Relaxed structures: TaAs

Films of TaAs with (10-10) faces were cut to different thicknesses. Each has the bulk's composition, and bare surfaces. The in-plane lattice was held at the bulk's, and all atoms relaxed.

The (10-10) surface of TaAs (P63/mmc), 8.7 Å film, relaxed in r2SCAN:
12
Lattice="3.3792 0 0 0 6.9898 0 0 0 20.7064" pbc="T T F"
As 0 1.747 6.406
Ta 1.69 0.145 7.65
Ta 1.69 3.35 7.65
As 0 5.242 8.212
As 1.69 1.747 9.526
Ta 0 0 10.353
Ta 0 3.495 10.353
As 1.69 5.242 11.18
As 0 1.747 12.494
Ta 1.69 3.64 13.056
Ta 1.69 6.845 13.056
As 0 5.242 14.3

The (10-10) surface of TaAs (P63/mmc), 8.7 Å film, relaxed in PBEsol:
12
Lattice="3.3369 0 0 0 7.0193 0 0 0 20.7064" pbc="T T F"
As 0 1.755 6.44
Ta 1.668 0.134 7.649
Ta 1.668 3.376 7.649
As 0 5.265 8.273
As 1.668 1.755 9.508
Ta 0 0 10.353
Ta 0 3.51 10.353
As 1.668 5.265 11.198
As 0 1.755 12.434
Ta 1.668 3.644 13.058
Ta 1.668 6.885 13.058
As 0 5.265 14.266

The (10-10) surface of TaAs (P63/mmc), 14.4 Å film, relaxed in r2SCAN:
20
Lattice="3.3792 0 0 0 6.9898 0 0 0 26.4861" pbc="T T F"
As 0 1.747 6.324
Ta 1.69 0.145 7.558
Ta 1.69 3.35 7.558
As 0 5.242 8.191
As 1.69 1.747 9.458
Ta 0 3.546 10.286
Ta 0 6.938 10.286
As 1.69 5.242 11.301
As 0 1.747 12.253
Ta 1.69 0 13.243
Ta 1.69 3.495 13.243
As 0 5.242 14.233
As 1.69 1.747 15.186
Ta 0 0.052 16.2
Ta 0 3.443 16.2
As 1.69 5.242 17.028
As 0 1.747 18.296
Ta 1.69 3.64 18.928
Ta 1.69 6.845 18.928
As 0 5.242 20.162

The (10-10) surface of TaAs (P63/mmc), 14.4 Å film, relaxed in PBEsol:
20
Lattice="3.3369 0 0 0 7.0193 0 0 0 26.4861" pbc="T T F"
As 0 1.755 6.405
Ta 1.668 0.134 7.609
Ta 1.668 3.375 7.609
As 0 5.265 8.27
As 1.668 1.755 9.492
Ta 0 3.559 10.333
Ta 0 6.97 10.333
As 1.668 5.265 11.329
As 0 1.755 12.263
Ta 1.668 0 13.243
Ta 1.668 3.51 13.243
As 0 5.265 14.224
As 1.668 1.755 15.157
Ta 0 0.05 16.153
Ta 0 3.46 16.153
As 1.668 5.265 16.994
As 0 1.755 18.216
Ta 1.668 3.644 18.878
Ta 1.668 6.885 18.878
As 0 5.265 20.081

The (10-10) surface of TaAs (P63/mmc), 17.3 Å film, relaxed in r2SCAN:
24
Lattice="3.3792 0 0 0 6.9898 0 0 0 29.376" pbc="T T F"
As 0 1.747 6.305
Ta 1.69 0.148 7.539
Ta 1.69 3.347 7.539
As 0 5.242 8.171
As 1.69 1.747 9.443
Ta 0 3.547 10.267
Ta 0 6.937 10.267
As 1.69 5.242 11.285
As 0 1.747 12.23
Ta 1.69 0.009 13.23
Ta 1.69 3.486 13.23
As 0 5.242 14.192
As 1.69 1.747 15.184
Ta 0 3.504 16.146
Ta 0 6.981 16.146
As 1.69 5.242 17.146
As 0 1.747 18.091
Ta 1.69 0.052 19.109
Ta 1.69 3.442 19.109
As 0 5.242 19.933
As 1.69 1.747 21.205
Ta 0 3.643 21.837
Ta 0 6.842 21.837
As 1.69 5.242 23.071

The (10-10) surface of TaAs (P63/mmc), 17.3 Å film, relaxed in PBEsol:
24
Lattice="3.3369 0 0 0 7.0193 0 0 0 29.376" pbc="T T F"
As 0 1.755 6.407
Ta 1.668 0.139 7.611
Ta 1.668 3.371 7.611
As 0 5.265 8.272
As 1.668 1.755 9.498
Ta 0 3.56 10.336
Ta 0 6.969 10.336
As 1.668 5.265 11.334
As 0 1.755 12.26
Ta 1.668 0.009 13.246
Ta 1.668 3.501 13.246
As 0 5.265 14.199
As 1.668 1.755 15.177
Ta 0 3.518 16.13
Ta 0 7.011 16.13
As 1.668 5.265 17.116
As 0 1.755 18.042
Ta 1.668 0.051 19.04
Ta 1.668 3.459 19.04
As 0 5.265 19.878
As 1.668 1.755 21.104
Ta 0 3.648 21.765
Ta 0 6.881 21.765
As 1.668 5.265 22.969
